Crystal record: Nb2AlSb3 (P-4m2)

The starting structure is a calculated one from the Alexandria database (agm002197259).

Method
We optimised the atoms and lattice with plane-wave r2SCAN in our DFT code, keeping the symmetry. For comparison we relaxed it with PBEsol (our DFT code).

Computing times, on virtual CPUs of a shared AMD EPYC server
Method | k-points | One run
r2SCAN (our DFT code) | 10×10×5 | 48 s on 1 CPU
PBEsol (our DFT code) | 10×10×5 | 40 s on 1 CPU
TASK (VASP) | 10×10×5 | not given
rSCAN (VASP) | 10×10×5 | not given
HISS (our DFT code) | 8×8×4 | 58 s on 4 CPUs
HSE06 (our DFT code) | 8×8×4 | 55 s on 4 CPUs
PBEsol+DMFT (w2dynamics) | 10×10×6 | not given
One run is the wall time to compute the 6-atom cell from scratch, at fixed geometry with those k-points, plus any analysis of its bands, orbitals and charges, which differs between methods. DMFT's k-points and times are for primitive cells, which can have fewer atoms, and one run covers its bands and all the iterations of its loop.

The plasma energy is the unscreened one, from the bands' slopes on the Fermi surface, which was sampled on a fine grid of its own, and not on the k-mesh. It is not the plasmon's energy, which is shifted by transitions between bands. Among metals that have been measured, Drude fits to optical data mostly come within 10% of such values for simple and noble metals. They are up to about 40% lower for transition metals and their compounds, and lower still for strongly correlated ones. The mean over directions is a root mean square. The product ρλ of resistivity and mean free path follows from the Fermi surface alone, which was sampled on a fine grid of its own, and not on the k-mesh. It assumes one mean free path λ for all electrons, and gives neither ρ nor λ by itself. The smaller it is, the less resistivity a thin film's or wire's surfaces add. As a guide to real films it is rough: among metals that have been measured, fits to resistivity against thickness match it for some, and are larger for most, at times tenfold. The mean over directions is a harmonic one, and can be far from the value in any one direction: here the values in the basal plane and along c differ by a factor of up to 1.5.

Properties
Property | Method and value
Formation energy (eV/atom) | r2SCAN gives −0.335, PBEsol gives −0.332
Volume per atom (Å³) | r2SCAN gives 20.49, PBEsol gives 19.99
Drude plasma energy (mean over directions), in eV | r2SCAN gives 1.81, PBEsol gives 1.90
Resistivity times mean free path, ρλ (mean over directions), in 10⁻¹⁶ Ω m² | r2SCAN gives 60.0, PBEsol gives 51.2

It has no band gap in r2SCAN, and the states at the Fermi level are mainly Nb d. It has none in HISS or HSE06 either. Dynamical mean-field theory (PBEsol+DMFT in w2dynamics; U = 3 eV and J = 0.48 eV on Nb d; a static U of 2 eV on Sb p) describes the paramagnet at 600 K. Such results depend on U and J, and some true Mott insulators stay metals. The paramagnet is a Fermi liquid. It has a mass enhancement of 1.1 and no large unscreened d moment.

Stability
At 0 K, r2SCAN finds no imaginary vibration in a supercell of 192 atoms.

Structure
The crystal is tetragonal (P-4m2). Its primitive cell in extended XYZ format, in Å:
6
Lattice="3.8341 0 0 0 3.8341 0 0 0 8.3631" pbc="T T T"
Al 0 0 0
Nb 0 1.917 2.134
Nb 1.917 0 6.229
Sb 1.917 1.917 0
Sb 0 1.917 5.127
Sb 1.917 0 3.236